Relaxed structures: Pd

Films of Pd with (001) faces were cut to different thicknesses. Each has the bulk's composition, and bare surfaces. The in-plane lattice was held at the bulk's, and all atoms relaxed.

The (001) surface of Pd (Fm-3m), 3.9 Å film, relaxed in PBE (Quantum ESPRESSO):
2
Lattice="2.7904 0 0 0 2.7904 0 0 0 14.9699" pbc="T T F"
Pd 1.395 1.395 6.53
Pd 0 0 8.44

The (001) surface of Pd (Fm-3m), 5.9 Å film, relaxed in PBE (Quantum ESPRESSO):
3
Lattice="2.7904 0 0 0 2.7904 0 0 0 16.9399" pbc="T T F"
Pd 1.395 1.395 6.526
Pd 0 0 8.47
Pd 1.395 1.395 10.414

The (001) surface of Pd (Fm-3m), 7.9 Å film, relaxed in PBE (Quantum ESPRESSO):
4
Lattice="2.7904 0 0 0 2.7904 0 0 0 18.9098" pbc="T T F"
Pd 1.395 1.395 6.533
Pd 0 0 8.477
Pd 1.395 1.395 10.433
Pd 0 0 12.377

The (001) surface of Pd (Fm-3m), 9.8 Å film, relaxed in PBE (Quantum ESPRESSO):
5
Lattice="2.7904 0 0 0 2.7904 0 0 0 20.8798" pbc="T T F"
Pd 1.395 1.395 6.531
Pd 0 0 8.478
Pd 1.395 1.395 10.44
Pd 0 0 12.402
Pd 1.395 1.395 14.349
